Relaxed structures: TiVO4

Biaxial strain was applied to TiVO4 in the (001) plane. Positive strain is tensile. The atoms and the rest of the lattice relaxed, so that the only stress is the imposed one.

TiVO4 (I41md), +0.75% biaxial strain in the (001) plane, spin-polarized, relaxed in PBEsol (VASP):
{"group": "I4_1md", "cell": {"a": 6.492, "c": 5.77}, "sites": [["O", "8b", 0, 0.299, 0.762], ["O", "8b", 0, 0.3029, 0.2508], ["Ti", "4a", 0, 0, 0.237], ["V", "4a", 0, 0, 0.7375]]}

TiVO4 (I41md), +1.5% biaxial strain in the (001) plane, spin-polarized, relaxed in PBEsol (VASP):
{"group": "I4_1md", "cell": {"a": 6.54, "c": 5.74}, "sites": [["O", "8b", 0, 0.2994, 0.7618], ["O", "8b", 0, 0.3031, 0.2507], ["Ti", "4a", 0, 0, 0.2372], ["V", "4a", 0, 0, 0.7378]]}

TiVO4 (I41md), +2.25% biaxial strain in the (001) plane, spin-polarized, relaxed in PBEsol (VASP):
{"group": "I4_1md", "cell": {"a": 6.589, "c": 5.712}, "sites": [["O", "8b", 0, 0.3, 0.7617], ["O", "8b", 0, 0.3035, 0.2505], ["Ti", "4a", 0, 0, 0.2374], ["V", "4a", 0, 0, 0.7382]]}

TiVO4 (I41md), +2.25% biaxial strain in the (001) plane, other dimensions held, spin-polarized, relaxed in PBEsol (VASP):
{"group": "I4_1md", "cell": {"a": 6.589, "c": 5.803}, "sites": [["O", "8b", 0, 0.2996, 0.7634], ["O", "8b", 0, 0.3037, 0.2527], ["Ti", "4a", 0, 0, 0.2332], ["V", "4a", 0, 0, 0.7345]]}
